Relaxed structures from a DFT study of interstitial Pd in Y2O3 (Ia-3)

They can include metastable forms and reference structures, such as a clean host or a free molecule. Learned potentials proposed many of the starting structures, and made any amorphous part.

A periodic cell (O48PdY32, charge -1, net moment 1 μB), relaxed in DD-RSH-CAM:
81
Lattice="0 0 -10.6087 0 10.6087 0 10.6087 0 0" pbc="T T T"
Y 0.037 0.072 -10.608
Y 2.593 3.016 -10.579
Y 7.962 7.633 -10.593
O 4.031 1.516 -9.796
O 6.816 3.969 -9.582
O 1.492 6.729 -9.563
O 9.141 9.256 -9.563
O 9.515 1.52 -9.245
O 0.978 3.951 -9.228
O 6.34 6.826 -9.216
O 4.222 9.237 -9.186
O 1.367 9.556 -9.201
O 6.727 1.068 -9.146
O 3.908 4.292 -9.139
O 9.23 6.401 -9.114
Y 2.841 0.344 -8.386
Y 5.345 2.696 -8.359
Y 0.033 7.999 -8.287
Y 8.314 0.016 -7.977
Y 2.282 5.31 -7.966
Y 7.62 5.341 -7.959
Y 0.041 2.638 -7.677
Y 5.274 7.989 -7.562
O 1.338 1.033 -6.771
O 4.275 1.556 -6.788
O 9.229 4.267 -6.808
O 3.906 6.291 -6.781
O 6.707 9.589 -6.818
O 6.383 3.843 -6.707
O 1.025 6.749 -6.679
O 9.548 9.139 -6.676
O 9.119 1.395 -6.363
O 1.482 3.906 -6.358
O 6.782 6.701 -6.349
Pd 2.509 10.05 -6.027
O 4.185 8.876 -5.836
Y 5.353 0.037 -5.325
Y 10.526 0.02 -5.261
Y 2.677 2.308 -5.328
Y 7.969 3.015 -5.327
Y 5.315 5.283 -5.311
Y 10.59 5.28 -5.32
Y 7.949 8.308 -5.308
Y 2.652 7.432 -5.221
O 6.828 1.401 -4.259
O 3.828 3.904 -4.263
O 9.116 6.685 -4.26
O 1.452 9.133 -4.141
O 1.046 1.488 -3.939
O 9.553 3.819 -3.933
O 4.289 6.679 -3.854
O 6.414 9.149 -3.901
O 3.96 1.082 -3.811
O 6.699 4.261 -3.829
O 1.363 6.271 -3.779
O 9.225 9.552 -3.803
Y 5.319 2.659 -2.99
Y 10.603 7.947 -2.978
Y 7.63 0.013 -2.657
Y 8.299 5.315 -2.654
Y 2.325 10.605 -2.67
Y 3.028 5.266 -2.616
Y 0.016 2.673 -2.323
Y 5.318 7.962 -2.33
O 9.249 1.087 -1.505
O 1.377 4.271 -1.465
O 6.691 6.366 -1.484
O 3.949 9.559 -1.493
O 6.398 1.49 -1.405
O 4.281 3.844 -1.389
O 9.534 6.81 -1.376
O 1.057 9.137 -1.371
O 1.51 1.404 -1.135
O 9.133 3.951 -1.065
O 6.825 9.227 -1.064
O 3.826 6.702 -1.033
Y 5.379 0 -0.024
Y 7.974 2.334 -0.022
Y 5.299 5.333 0
Y 10.602 5.354 -0.004
Y 2.66 8.322 -0.011

A periodic cell (O48PdY32, charge -2), relaxed in DD-RSH-CAM:
81
Lattice="0 0 -10.6087 0 10.6087 0 10.6087 0 0" pbc="T T T"
Y 2.706 3.014 -10.601
Y 10.607 5.301 -10.607
Y 0.388 0.244 -10.504
Y 7.726 7.453 -10.482
Y 5.542 10.396 -10.428
O 6.819 3.888 -9.59
O 1.489 6.681 -9.56
O 3.829 1.356 -9.519
O 9.671 1.573 -9.221
O 1.083 3.813 -9.21
O 4.139 9.085 -9.191
O 6.719 1.199 -9.055
O 3.919 4.232 -9.125
O 9.189 6.362 -9.091
O 6.196 6.504 -9.143
O 6.843 9.069 -9.123
O 1.416 9.569 -9.072
Y 5.309 2.648 -8.299
Y 0.029 7.949 -8.347
Y 2.331 5.318 -7.95
Y 8.18 10.538 -8.002
Y 7.593 5.243 -7.934
Y 3.053 10.597 -7.918
Y 5.491 8.072 -7.708
Y 0.007 2.665 -7.566
O 1.418 1.065 -6.8
O 9.246 4.272 -6.757
O 3.923 6.311 -6.764
O 9.573 9.107 -6.763
O 4.284 1.492 -6.659
O 6.365 3.811 -6.667
O 1.058 6.811 -6.708
O 6.752 9.66 -6.569
O 9.159 1.399 -6.312
O 1.513 3.953 -6.327
O 6.843 6.699 -6.346
O 3.883 9.233 -6.325
Y 2.686 2.32 -5.303
Y 7.984 2.998 -5.289
Y 5.322 5.327 -5.317
Y 0.015 5.359 -5.292
Y 2.691 7.611 -5.335
Y 7.99 8.323 -5.285
Y 0.026 10.603 -5.344
Y 5.336 -0.001 -5.249
O 3.854 3.924 -4.254
O 1.522 9.233 -4.276
O 6.824 1.398 -4.224
O 9.16 6.715 -4.23
O 1.082 1.488 -3.974
O 9.595 3.859 -3.933
O 4.263 6.784 -3.941
O 6.372 9.108 -3.916
O 9.274 9.573 -3.856
O 3.962 1.082 -3.806
O 6.714 4.252 -3.811
O 1.403 6.38 -3.807
Y 5.354 2.628 -2.97
Y 0.001 8.018 -2.9
Y 3.013 5.304 -2.668
Y 2.394 10.598 -2.68
Y 7.671 0.001 -2.646
Y 8.344 5.318 -2.636
Y 0.061 2.697 -2.361
Y 5.315 7.946 -2.33
O 9.312 1.2 -1.597
O 1.414 4.307 -1.464
O 6.654 6.274 -1.479
O 3.999 9.523 -1.468
O 4.257 3.777 -1.401
O 9.602 6.708 -1.401
O 1.215 9.193 -1.393
O 6.417 1.432 -1.349
O 1.652 1.486 -1.195
O 6.792 9.132 -1.221
O 3.818 6.65 -1.063
O 9.155 3.941 -1.047
Y 8.033 2.279 -0.004
Y 5.289 5.211 -0.013
Y 2.697 8.286 -0.013
Pd 8.802 9.723 -0.036

A periodic cell (O48PdY32, charge -3, net moment 1 μB), relaxed in DD-RSH-CAM:
81
Lattice="0 0 -10.6087 0 10.6087 0 10.6087 0 0" pbc="T T T"
Y 2.654 2.959 -10.513
Y 7.708 7.485 -10.472
Y 0.435 0.295 -10.437
Y 5.552 10.411 -10.424
O 3.999 1.349 -9.58
O 6.817 3.897 -9.593
O 1.49 6.697 -9.566
O 9.604 1.578 -9.215
O 1.03 3.931 -9.197
O 4.133 9.106 -9.202
O 6.753 1.202 -9.056
O 3.905 4.218 -9.102
O 9.175 6.378 -9.096
O 6.178 6.505 -9.141
O 6.824 9.068 -9.118
O 1.424 9.513 -9.066
Y 5.339 2.645 -8.309
Y 0.031 7.959 -8.348
Y 3.014 0.073 -7.995
Y 2.319 5.33 -7.95
Y 8.186 10.531 -8.023
Y 7.602 5.249 -7.938
Y 5.466 8.089 -7.714
Y 0.082 2.607 -7.619
O 9.258 4.267 -6.77
O 3.925 6.32 -6.759
O 1.429 1.015 -6.691
O 4.278 1.516 -6.675
O 6.381 3.819 -6.665
O 1.058 6.804 -6.7
O 9.569 9.098 -6.748
O 6.748 9.662 -6.573
O 9.172 1.388 -6.317
O 1.532 3.937 -6.33
O 6.838 6.702 -6.347
O 3.868 9.244 -6.332
Y 5.319 0 -5.274
Y 2.681 2.305 -5.29
Y 8.005 2.99 -5.308
Y 0.018 5.338 -5.306
Y 5.321 5.326 -5.317
Y 2.692 7.618 -5.337
Y 7.982 8.322 -5.287
Y 0.019 10.602 -5.322
O 1.515 9.22 -4.262
O 6.821 1.398 -4.238
O 3.857 3.923 -4.246
O 9.157 6.702 -4.245
O 1.072 1.487 -3.953
O 9.595 3.855 -3.936
O 4.261 6.777 -3.937
O 6.354 9.11 -3.924
O 3.963 1.075 -3.808
O 6.715 4.253 -3.814
O 1.403 6.362 -3.805
O 9.259 9.556 -3.838
Y 5.348 2.628 -2.966
Y 0.005 8.009 -2.905
Y 2.388 10.592 -2.671
Y 7.659 0.002 -2.649
Y 3.007 5.281 -2.646
Y 8.338 5.321 -2.637
Y 0.059 2.694 -2.357
Y 5.312 7.944 -2.329
O 9.298 1.206 -1.604
O 6.645 6.27 -1.472
O 4.004 9.518 -1.478
O 6.423 1.432 -1.362
O 4.253 3.762 -1.391
O 1.401 4.299 -1.448
O 9.588 6.724 -1.417
O 1.224 9.178 -1.396
O 1.651 1.478 -1.22
O 6.801 9.129 -1.231
O 9.149 3.952 -1.052
O 3.816 6.643 -1.06
Pd 8.877 9.721 -0.07
Y 8.031 2.284 -0.009
Y 5.27 5.199 -0.009
Y 10.599 5.326 -0.001
Y 2.694 8.286 -0.009

A periodic cell (O48PdY32, charge -4), relaxed in DD-RSH-CAM:
81
Lattice="0 0 -10.6087 0 10.6087 0 10.6087 0 0" pbc="T T T"
Y 7.697 7.507 -10.462
Y 0.464 0.336 -10.399
Y 2.61 2.925 -10.432
Y 5.56 10.416 -10.423
O 4.08 1.364 -9.63
O 6.817 3.903 -9.596
O 1.492 6.704 -9.568
O 9.569 1.576 -9.216
O 0.983 4.002 -9.184
O 4.129 9.125 -9.204
O 6.767 1.208 -9.052
O 3.897 4.23 -9.105
O 9.162 6.388 -9.105
O 6.163 6.511 -9.141
O 6.818 9.07 -9.108
O 1.422 9.482 -9.064
Y 5.341 2.652 -8.315
Y 0.03 7.961 -8.348
Y 2.975 0.162 -8.061
Y 8.193 10.533 -8.031
Y 2.311 5.324 -7.945
Y 7.601 5.257 -7.935
Y 0.18 2.541 -7.675
Y 5.45 8.102 -7.707
O 9.237 4.295 -6.757
O 3.918 6.317 -6.754
O 4.291 1.511 -6.685
O 6.383 3.82 -6.667
O 1.059 6.799 -6.696
O 9.569 9.091 -6.741
O 1.453 0.956 -6.615
O 6.753 9.666 -6.571
O 9.189 1.382 -6.322
O 1.524 3.926 -6.318
O 6.826 6.705 -6.342
O 3.89 9.216 -6.298
Y 2.685 2.294 -5.296
Y 8.021 2.986 -5.324
Y 0.005 5.326 -5.319
Y 5.314 5.318 -5.321
Y 2.694 7.62 -5.33
Y 7.98 8.321 -5.292
Y 0.012 10.602 -5.306
Y 5.31 10.602 -5.284
O 6.824 1.396 -4.241
O 3.857 3.917 -4.248
O 9.15 6.699 -4.247
O 1.506 9.212 -4.25
O 1.07 1.492 -3.938
O 9.595 3.851 -3.933
O 4.263 6.767 -3.932
O 6.354 9.104 -3.926
O 3.963 1.071 -3.811
O 6.715 4.253 -3.822
O 1.398 6.353 -3.804
O 9.253 9.543 -3.827
Y 5.348 2.629 -2.966
Y 0.01 8.001 -2.905
Y 7.656 0.001 -2.653
Y 2.385 10.591 -2.665
Y 3.006 5.269 -2.636
Y 8.331 5.32 -2.642
Y 0.061 2.694 -2.35
Y 5.308 7.942 -2.333
O 9.284 1.212 -1.617
O 6.644 6.277 -1.472
O 4.007 9.517 -1.483
O 6.425 1.427 -1.371
O 4.275 3.776 -1.41
O 1.393 4.301 -1.444
O 9.574 6.729 -1.426
O 1.234 9.158 -1.405
O 1.652 1.479 -1.233
O 6.801 9.123 -1.237
O 9.141 3.96 -1.053
O 3.815 6.644 -1.059
Pd 8.927 9.704 -0.096
Y 8.027 2.284 -0.014
Y 5.261 5.193 -0.015
Y 10.595 5.342 -0.006
Y 2.691 8.29 -0.002

A periodic cell (O48PdY32, charge +2), relaxed in DD-RSH-CAM:
81
Lattice="0 0 -10.6087 0 10.6087 0 10.6087 0 0" pbc="T T T"
Y 2.627 2.986 -10.597
Y 5.302 10.586 -10.597
O 3.809 1.36 -9.564
O 6.737 3.853 -9.606
O 1.447 6.693 -9.529
O 6.207 6.68 -9.326
O 8.933 9.133 -9.311
O 9.568 1.474 -9.215
O 1.018 3.838 -9.214
O 4.206 9.108 -9.24
O 6.687 1.044 -9.094
O 3.888 4.228 -9.138
O 1.357 9.582 -9.131
O 9.068 6.534 -8.943
Y 5.258 2.617 -8.319
Y 0.134 8.007 -8.208
Y 2.99 0.006 -7.954
Y 7.557 5.115 -8.007
Pd 7.949 7.946 -7.952
Y 8.341 0.167 -7.895
Y 2.299 5.277 -7.948
Y 5.155 7.884 -7.694
Y 0.031 2.665 -7.582
O 6.83 9.357 -6.959
O 1.401 1.054 -6.764
O 9.211 4.238 -6.808
O 3.932 6.309 -6.771
O 4.27 1.444 -6.688
O 6.33 3.808 -6.686
O 1.083 6.782 -6.661
O 6.966 6.759 -6.592
O 9.69 9.211 -6.576
O 3.842 9.198 -6.373
O 9.161 1.429 -6.296
O 1.48 3.922 -6.339
Y 2.661 2.297 -5.306
Y 7.96 3.004 -5.278
Y 5.274 5.255 -5.281
Y 10.595 5.304 -5.305
Y 2.652 7.603 -5.27
Y 5.273 10.598 -5.287
Y 0.042 0.038 -5.24
Y 8.055 8.335 -5.173
O 6.784 1.357 -4.284
O 3.847 3.913 -4.285
O 9.119 6.686 -4.222
O 1.515 9.225 -4.207
O 6.362 9.111 -3.954
O 1.098 1.522 -3.874
O 9.557 3.823 -3.908
O 4.262 6.761 -3.939
O 3.944 1.008 -3.843
O 6.684 4.248 -3.825
O 1.374 6.341 -3.815
O 9.247 9.557 -3.751
Y 5.303 2.629 -3.005
Y 0.027 7.947 -2.963
Y 2.976 5.278 -2.661
Y 2.311 0.005 -2.632
Y 7.594 0.007 -2.647
Y 8.304 5.275 -2.648
Y 10.594 2.653 -2.287
Y 5.261 7.944 -2.33
O 9.212 1.034 -1.468
O 1.344 4.274 -1.45
O 6.651 6.333 -1.543
O 3.914 9.55 -1.478
O 6.34 1.459 -1.386
O 4.191 3.761 -1.419
O 1.027 9.13 -1.354
O 9.535 6.779 -1.339
O 3.773 6.666 -1.086
O 6.779 9.206 -1.072
O 1.441 1.37 -1.008
O 9.113 3.926 -1.009
Y 5.247 5.245 -0.052
Y 7.842 7.556 -0.121
Y 0.014 0.027 -0.012
Y 7.938 2.278 -0.014
Y 0.017 5.293 -0.006
Y 2.637 8.288 -0.023

A periodic cell (O48PdY32, charge +1, net moment 1 μB), relaxed in HSE06:
81
Lattice="0 0 -10.6087 0 10.6087 0 10.6087 0 0" pbc="T T T"
O 1.391 6.622 -9.686
O 3.806 1.383 -9.566
O 6.777 3.927 -9.576
O 9.09 9.229 -9.583
O 1.025 3.772 -9.252
O 9.549 1.49 -9.232
O 9.173 6.32 -9.16
O 6.34 6.812 -9.229
O 4.188 9.092 -9.184
O 6.665 1.033 -9.122
O 3.91 4.247 -9.129
O 1.385 9.486 -9.089
Y 5.311 2.665 -8.318
Y 10.466 7.927 -8.347
Y 8.3 0.018 -7.959
Y 2.266 5.202 -8.021
Y 7.59 5.298 -7.969
Pd 2.641 7.962 -7.964
Y 3.016 0.114 -7.907
Y 10.58 2.651 -7.61
Y 5.425 7.997 -7.582
O 1.372 1.069 -6.799
O 9.226 4.283 -6.807
O 3.897 6.438 -6.84
O 6.718 9.604 -6.769
O 4.258 1.543 -6.677
O 6.342 3.825 -6.696
O 1.095 6.832 -6.745
O 9.551 9.112 -6.7
O 9.113 1.389 -6.353
O 1.476 3.933 -6.363
O 6.801 6.695 -6.345
O 3.892 9.303 -6.243
Y 5.332 0.049 -5.278
Y 2.643 2.328 -5.289
Y 7.957 3.015 -5.31
Y 5.299 5.304 -5.317
Y 10.604 5.319 -5.313
Y 7.968 8.323 -5.286
Y 10.606 10.606 -5.319
Y 2.677 7.657 -5.192
O 3.81 3.942 -4.272
O 9.125 6.695 -4.277
O 6.82 1.416 -4.226
O 1.478 9.245 -4.242
O 9.572 3.839 -3.953
O 1.033 1.494 -3.936
O 4.271 6.784 -3.925
O 6.354 9.137 -3.916
O 3.925 1.086 -3.798
O 6.67 4.29 -3.848
O 1.379 6.367 -3.82
O 9.225 9.577 -3.82
Y 5.314 2.673 -2.993
Y 10.584 7.965 -3.004
Y 2.297 0.028 -2.665
Y 2.985 5.287 -2.655
Y 8.286 5.309 -2.676
Y 7.605 0.007 -2.644
Y 10.577 2.642 -2.328
Y 5.307 7.96 -2.317
O 9.221 1.026 -1.471
O 1.357 4.23 -1.522
O 6.666 6.348 -1.5
O 3.903 9.557 -1.5
O 6.319 1.476 -1.367
O 4.25 3.822 -1.385
O 9.537 6.787 -1.405
O 1.012 9.14 -1.395
O 9.071 3.9 -1.094
O 3.804 6.679 -1.078
O 1.472 1.373 -1.048
O 6.766 9.23 -1.044
Y 2.606 8.267 -0.128
Y 10.592 0.011 -0.004
Y 7.935 2.301 -0.01
Y 2.64 2.987 -0.032
Y 5.284 5.318 -0.001
Y 10.559 5.267 -0.041
Y 7.924 7.601 -0.034
Y 5.287 10.605 -0.008

A periodic cell (O48PdY32, charge +3, atomic moments summing to 1 μB), relaxed in r2SCAN:
81
Lattice="0 0 -10.6087 0 10.6087 0 10.6087 0 0" pbc="T T T"
O 3.827 1.383 -9.581
O 6.794 3.941 -9.592
O 1.508 6.678 -9.568
O 9.104 9.257 -9.525
O 9.57 1.528 -9.253
O 4.244 9.092 -9.254
O 1.057 3.809 -9.233
O 6.561 6.965 -9.152
O 1.413 9.61 -9.163
O 6.68 1.073 -9.12
O 3.949 4.294 -9.133
O 9.174 6.558 -8.943
Y 5.279 2.652 -8.315
Y 0.221 7.99 -8.3
Y 3.009 0.026 -7.979
Y 8.309 0.179 -7.998
Y 2.317 5.267 -7.95
Pd 7.967 7.951 -7.965
Y 7.626 5.114 -7.931
Y 0.048 2.641 -7.613
Y 5.104 7.912 -7.628
O 6.76 9.344 -6.986
O 1.378 1 -6.795
O 9.256 4.221 -6.809
O 3.913 6.292 -6.766
O 9.373 8.937 -6.777
O 4.269 1.484 -6.696
O 6.365 3.765 -6.675
O 1.082 6.811 -6.675
O 6.831 6.645 -6.405
O 3.817 9.224 -6.36
O 9.142 1.352 -6.336
O 1.5 3.91 -6.348
Y 0.024 0.013 -5.268
Y 5.269 0.018 -5.292
Y 2.656 2.299 -5.314
Y 7.98 2.971 -5.274
Y 0.016 5.295 -5.305
Y 5.295 5.251 -5.285
Y 2.664 7.595 -5.265
Y 7.928 8.232 -5.121
O 6.788 1.361 -4.297
O 3.82 3.906 -4.26
O 1.491 9.22 -4.275
O 9.122 6.652 -4.226
O 1.031 1.464 -3.945
O 9.584 3.804 -3.926
O 4.293 6.771 -3.929
O 6.317 9.133 -3.946
O 3.937 1.014 -3.846
O 6.695 4.24 -3.805
O 1.395 6.334 -3.814
O 9.232 9.536 -3.828
Y 5.308 2.639 -3.003
Y 0.041 7.939 -2.998
Y 7.62 0.036 -2.672
Y 3.01 5.3 -2.658
Y 2.316 10.601 -2.662
Y 8.316 5.258 -2.649
Y 0.018 2.654 -2.318
Y 5.286 7.962 -2.322
O 9.241 1.052 -1.515
O 1.389 4.279 -1.474
O 6.703 6.365 -1.492
O 3.931 9.568 -1.506
O 6.352 1.489 -1.395
O 4.295 3.829 -1.375
O 9.618 6.769 -1.374
O 1.034 9.13 -1.392
O 1.507 1.387 -1.06
O 6.814 9.25 -1.095
O 9.147 3.931 -1.023
O 3.836 6.682 -1.044
Y 8.007 7.67 -0.2
Y 5.302 5.28 -0.052
Y 2.663 8.307 -0.054
Y 0.032 0.042 -0.035
Y 7.956 2.322 -0.046
Y 2.671 2.995 -0.006
Y 0.058 5.275 -0.028
Y 5.311 10.607 -0.015

A periodic cell (O48PdY32, charge -1, atomic moments summing to 0.6 μB), relaxed in r2SCAN:
81
Lattice="0 0 -10.6087 0 10.6087 0 10.6087 0 0" pbc="T T T"
Y 5.273 5.306 -10.602
Y 2.615 8.341 -10.566
O 3.925 1.445 -9.596
O 6.774 3.925 -9.589
O 9.035 9.129 -9.584
O 1.377 6.72 -9.535
O 1.736 10.105 -9.487
O 9.533 1.506 -9.277
O 1.045 3.803 -9.264
O 9.084 6.096 -9.346
O 6.311 6.786 -9.218
O 4.319 9.119 -9.212
O 6.701 1.04 -9.121
O 3.91 4.271 -9.12
Y 5.344 2.69 -8.324
Y 10.258 7.514 -8.15
Y 2.292 5.295 -7.968
Y 8.299 10.591 -7.981
Y 3.186 0.085 -7.942
Y 7.59 5.333 -7.897
Pd 0.559 9.879 -7.82
Y 0.006 2.634 -7.643
Y 5.301 7.949 -7.588
O 1.48 1.163 -6.766
O 9.21 4.179 -6.827
O 3.886 6.348 -6.809
O 6.702 9.564 -6.795
O 6.331 3.834 -6.673
O 1.046 6.716 -6.667
O 4.352 1.542 -6.649
O 9.589 9.127 -6.637
O 1.484 3.935 -6.359
O 9.112 1.364 -6.348
O 6.673 6.684 -6.275
O 3.859 9.239 -6.316
Y 2.667 2.335 -5.294
Y 7.934 2.977 -5.323
Y 5.25 5.303 -5.296
Y 10.544 5.296 -5.335
Y 2.604 7.637 -5.344
Y 7.974 8.239 -5.34
Y 5.333 10.595 -5.278
Y 10.594 0.052 -5.222
O 6.802 1.37 -4.25
O 3.79 3.935 -4.228
O 9.081 6.662 -4.222
O 1.481 9.245 -4.247
O 9.524 3.784 -3.95
O 1.061 1.514 -3.923
O 4.206 6.816 -3.934
O 6.343 9.09 -3.928
O 3.932 1.037 -3.795
O 6.649 4.245 -3.822
O 1.349 6.345 -3.829
O 9.22 9.558 -3.805
Y 5.295 2.652 -2.985
Y 10.593 7.937 -3.009
Y 2.97 5.322 -2.657
Y 8.265 5.281 -2.672
Y 7.598 10.586 -2.663
Y 2.308 10.604 -2.64
Y 10.595 2.646 -2.332
Y 5.261 7.955 -2.321
O 9.208 1.043 -1.536
O 1.381 4.237 -1.536
O 6.627 6.325 -1.528
O 3.909 9.566 -1.477
O 6.342 1.484 -1.387
O 4.246 3.812 -1.379
O 9.542 6.779 -1.424
O 1.017 9.079 -1.394
O 1.462 1.391 -1.1
O 9.109 3.905 -1.094
O 6.773 9.209 -1.076
O 3.767 6.694 -1.026
Y 0.005 5.281 -0.086
Y 10.555 10.577 -0.053
Y 7.947 2.326 -0.017
Y 2.646 2.959 -0.014
Y 7.908 7.555 -0.048
Y 5.327 10.598 -0.007

A periodic cell (O48PdY32, charge -1, atomic moments summing to 0.6 μB), relaxed in r2SCAN:
81
Lattice="0 0 -10.6087 0 10.6087 0 10.6087 0 0" pbc="T T T"
Y 0.082 0.015 -10.557
Y 7.971 7.423 -10.525
O 3.769 1.4 -9.565
O 6.792 3.909 -9.569
O 1.507 6.678 -9.572
O 9.146 9.128 -9.447
O 9.563 1.498 -9.246
O 1.056 3.805 -9.24
O 6.318 6.684 -9.164
O 4.207 9.147 -9.217
O 6.636 1.079 -9.103
O 3.917 4.267 -9.125
O 9.264 6.258 -9.067
O 1.382 9.547 -9.094
Y 5.287 2.663 -8.282
Y 0.01 7.942 -8.274
Y 2.974 0.013 -7.962
Y 2.319 5.314 -7.957
Y 8.269 10.603 -7.976
Y 7.59 5.265 -7.918
Y 10.59 2.674 -7.633
Y 5.291 7.963 -7.649
O 1.353 1.084 -6.824
O 9.241 4.278 -6.776
O 3.925 6.362 -6.797
O 6.649 9.564 -6.806
O 4.209 1.501 -6.703
O 6.325 3.835 -6.683
O 1.075 6.819 -6.674
O 9.552 9.124 -6.675
O 9.085 1.398 -6.431
O 1.482 3.959 -6.365
O 3.77 9.227 -6.37
O 6.793 6.698 -6.337
Y 10.577 0.064 -5.313
Y 2.631 2.343 -5.327
Y 8.017 3.018 -5.277
Y 5.311 5.335 -5.303
Y 0.008 5.358 -5.306
Y 2.647 7.638 -5.286
Y 7.945 8.316 -5.314
Y 5.219 10.605 -5.327
O 6.567 1.525 -4.513
O 3.778 3.981 -4.285
O 9.105 6.723 -4.261
O 1.476 9.259 -4.264
O 1.08 1.527 -3.947
O 9.638 3.936 -3.925
O 4.278 6.842 -3.915
O 6.377 9.233 -3.889
O 9.246 9.56 -3.892
O 3.88 1.067 -3.828
O 6.696 4.298 -3.823
O 1.371 6.401 -3.794
Y 7.764 0.35 -3.096
Y 5.258 2.7 -3.054
Y 10.57 8.003 -2.971
Y 2.294 0.015 -2.672
Y 2.984 5.346 -2.653
Y 8.325 5.308 -2.66
Y 10.573 2.636 -2.37
Y 5.347 7.995 -2.268
O 9.276 1.019 -1.482
O 6.331 1.571 -1.481
O 1.377 4.267 -1.518
O 6.702 6.292 -1.49
O 3.909 9.593 -1.529
O 4.231 3.834 -1.4
O 9.597 6.749 -1.369
O 1.058 9.127 -1.363
O 1.499 1.388 -1.051
O 9.119 3.908 -1.045
O 3.828 6.699 -1.042
Pd 8.093 10.05 -0.73
O 6.426 8.873 -0.504
Y 5.252 0.055 -0.031
Y 7.931 2.311 -0.018
Y 2.642 3.01 -0.023
Y 0.026 5.275 -0.014
Y 5.298 5.283 -0.01
Y 2.665 8.301 -0.005
